Computed properties of Be2CdSe3 (Fdd2)

The starting structure is a calculated one from the Alexandria database (agm005849598).

HSE06: hybrid DFT (VASP), gave the structure
r2SCAN: meta-GGA DFT (VASP), relaxed for itself
PET-OMAD-S+D3(BJ): machine-learned potential, relaxed for itself

Computing times, on virtual CPUs of a shared Intel Xeon server
Method | k-points | One run
HSE06 (VASP) | 2×2×2 | not given
r2SCAN (VASP) | 3×3×3 | not given
GLLB-SC (GPAW) | 3×3×3 | 2.2 min on 2 CPUs
HLE17 (VASP) | 3×3×3 | not given
HSEsol (VASP) | 2×2×2 | not given
PET-OMAD-S+D3(BJ) | n/a | under 1 s on 1 CPU
One run is the wall time to compute the 24-atom cell from scratch, at fixed geometry with those k-points, plus any analysis of its bands, orbitals and charges, which differs between methods. Semilocal runs correct the energies, forces and stresses of HSE06 (VASP) for a coarse k-mesh, and a single run's time leaves them out.

The HSE06 k-mesh is coarse, which can put its gap about 0.1 eV off.

Band gap (eV): HSE06 gives 3.40, r2SCAN gives 2.90
Formation energy (eV/atom): HSE06 gives −0.822, r2SCAN gives −0.826, PET-OMAD-S+D3(BJ) gives −0.640
Volume per atom (Å³): HSE06 gives 20.39, r2SCAN gives 20.54, PET-OMAD-S+D3(BJ) gives 19.38
Bulk modulus (GPa): PET-OMAD-S+D3(BJ) gives 70
Harmonic-mean electron mass (m_e): r2SCAN gives 0.220
Harmonic-mean hole mass (m_e): r2SCAN gives 0.47

In HSE06 the gap is direct; the valence edge is mainly Se p; the conduction edge is mainly Se s and Cd s.

At 0 K, PET-OMAD-S+D3(BJ) finds no imaginary vibration at the zone centre.

data_Be2CdSe3
_symmetry_space_group_name_H-M 'Fdd2'
_symmetry_Int_Tables_number 43
_cell_length_a 7.802
_cell_length_b 23.325
_cell_length_c 10.756
_cell_angle_alpha 90
_cell_angle_beta 90
_cell_angle_gamma 90
loop_
_atom_site_label
_atom_site_fract_x
_atom_site_fract_y
_atom_site_fract_z
Be1 0 0 0.9995
Be2 0 0 0.5012
Be3 0.0013 0.3352 0.0027
Se1 0.0033 0.2362 0.3607
Se2 0.2777 0.1745 0.1284
Se3 0.2213 0.168 0.64
Cd1 0.2448 0.0779 0.2501